Relaxed structures: MoO3

In MoO3, one Mo atom in 8 was replaced by In or Bi. All runs used one cell of 32 atoms, in which the atoms and the lattice relaxed.

In substituting for Mo in MoO3 (P21/m), 1 in 8, spin-polarized, relaxed in r2SCAN+rVV10:
32
Lattice="0 -7.3774 0 2.2128 -3.6887 6.8567 -7.8459 -3.6887 0.0461" pbc="T T T"
O 0.05 -6.529 0.769
O 0.05 -2.693 0.769
O -3.965 -6.467 0.95
O -3.965 -2.755 0.95
O -5.651 -8.3 1.198
O -1.875 -8.3 1.166
O -5.766 -4.611 1.206
O -2.009 -4.611 1.342
Mo 0.314 -0.922 1.361
Mo -3.591 -8.3 1.507
Mo -3.754 -4.611 1.535
In 0.11 -4.611 1.519
O 0.121 -8.3 3.027
O -3.631 -8.3 3.18
O -3.929 -4.611 3.195
O 0.258 -4.611 3.674
O -1.665 -10.302 3.794
O -5.945 -9.949 3.761
O -5.945 -6.65 3.761
O -1.665 -6.297 3.794
Mo -1.999 -10.161 5.443
Mo -1.999 -6.438 5.443
Mo -5.968 -13.837 5.46
O -3.731 -10.158 5.508
Mo -5.968 -10.14 5.46
O -3.731 -6.442 5.508
O -5.619 -11.988 5.805
O 0.184 -10.1 5.757
O 0.184 -6.499 5.757
O -5.613 -8.3 5.936
O -1.733 -8.3 5.916
O -1.68 -11.988 5.99

In substituting for Mo in MoO3 (P21/m), 1 in 8, spin-polarized, relaxed in rVV10:
32
Lattice="0 -7.4524 0 2.2145 -3.7262 7.0588 -7.8982 -3.7262 0.0624" pbc="T T T"
O 0.05 -6.581 0.783
O 0.05 -2.735 0.783
O -3.991 -6.527 0.994
O -3.991 -2.788 0.994
O -5.671 -8.384 1.21
O -1.902 -8.384 1.199
O -5.81 -4.658 1.246
O -2.021 -4.658 1.408
Mo 0.294 -0.932 1.386
Mo -3.645 -8.384 1.568
Mo -3.79 -4.658 1.604
In 0.145 -4.658 1.643
O 0.122 -8.384 3.077
O -3.665 -8.384 3.262
O -3.968 -4.658 3.287
O 0.265 -4.658 3.783
O -1.693 -10.376 3.925
O -6 -10.029 3.921
O -6 -6.739 3.921
O -1.693 -6.392 3.925
Mo -6.008 -13.978 5.647
Mo -2.013 -10.262 5.6
Mo -6.008 -10.242 5.647
Mo -2.013 -6.506 5.6
O -3.771 -10.254 5.673
O -3.771 -6.514 5.673
O -5.663 -12.11 5.922
O 0.172 -10.203 5.937
O 0.172 -6.565 5.937
O -5.661 -8.384 6.143
O -1.754 -8.384 6.091
O -1.709 -12.11 6.151

Bi substituting for Mo in MoO3 (P21/m), 1 in 8, spin-polarized, relaxed in r2SCAN+rVV10:
32
Lattice="0 -7.4557 0 2.2119 -3.7278 6.889 -7.7938 -3.7278 0.0323" pbc="T T T"
O -0.036 -6.624 0.811
O -0.036 -2.696 0.811
O -3.848 -6.483 0.928
O -3.848 -2.836 0.928
O -5.597 -8.388 1.212
O -1.919 -8.388 1.196
O -5.777 -4.66 1.26
O -1.878 -4.66 1.299
Bi 0.228 -4.66 1.401
Mo 0.268 -0.932 1.442
Mo -3.664 -8.388 1.504
Mo -3.66 -4.66 1.476
O 0.093 -8.388 3.103
O -3.816 -4.66 3.135
O -3.703 -8.388 3.173
O 0.149 -4.66 3.453
O -5.717 -10.281 3.776
O -1.803 -10.309 3.819
O -5.717 -6.494 3.776
O -1.803 -6.466 3.819
Mo -5.871 -13.993 5.445
Mo -5.871 -10.238 5.445
Mo -1.976 -10.26 5.484
Mo -1.976 -6.515 5.484
O -3.71 -10.263 5.688
O 0.204 -10.223 5.66
O 0.204 -6.552 5.66
O -3.71 -6.512 5.688
O -5.582 -8.388 5.889
O -5.57 -12.115 6.037
O -1.664 -12.115 5.976
O -1.703 -8.388 5.962

Bi substituting for Mo in MoO3 (P21/m), 1 in 8, spin-polarized, relaxed in rVV10:
32
Lattice="0 -7.5288 0 2.2466 -3.7644 7.0356 -7.8972 -3.7644 0.0269" pbc="T T T"
O -0.04 -6.697 0.823
O -0.04 -2.714 0.823
O -3.904 -6.547 0.948
O -3.904 -2.864 0.948
O -5.67 -8.47 1.189
O -1.949 -8.47 1.234
O -5.851 -4.705 1.302
O -1.918 -4.705 1.297
Mo -3.716 -8.47 1.533
Mo -3.716 -4.705 1.512
Bi 0.229 -4.705 1.494
Mo 0.272 -0.941 1.48
O -3.776 -8.47 3.225
O 0.09 -8.47 3.162
O -3.851 -4.705 3.196
O 0.167 -4.706 3.568
O -5.789 -10.394 3.864
O -1.817 -10.412 3.899
O -5.789 -6.546 3.864
O -1.817 -6.528 3.899
Mo -5.942 -14.123 5.558
Mo -1.991 -10.36 5.588
Mo -5.942 -10.346 5.558
Mo -1.991 -6.58 5.588
O -3.747 -10.36 5.792
O 0.212 -10.329 5.778
O -3.747 -6.579 5.792
O 0.212 -6.611 5.778
O -5.644 -8.47 5.995
O -5.638 -12.234 6.145
O -1.683 -12.234 6.096
O -1.719 -8.47 6.07
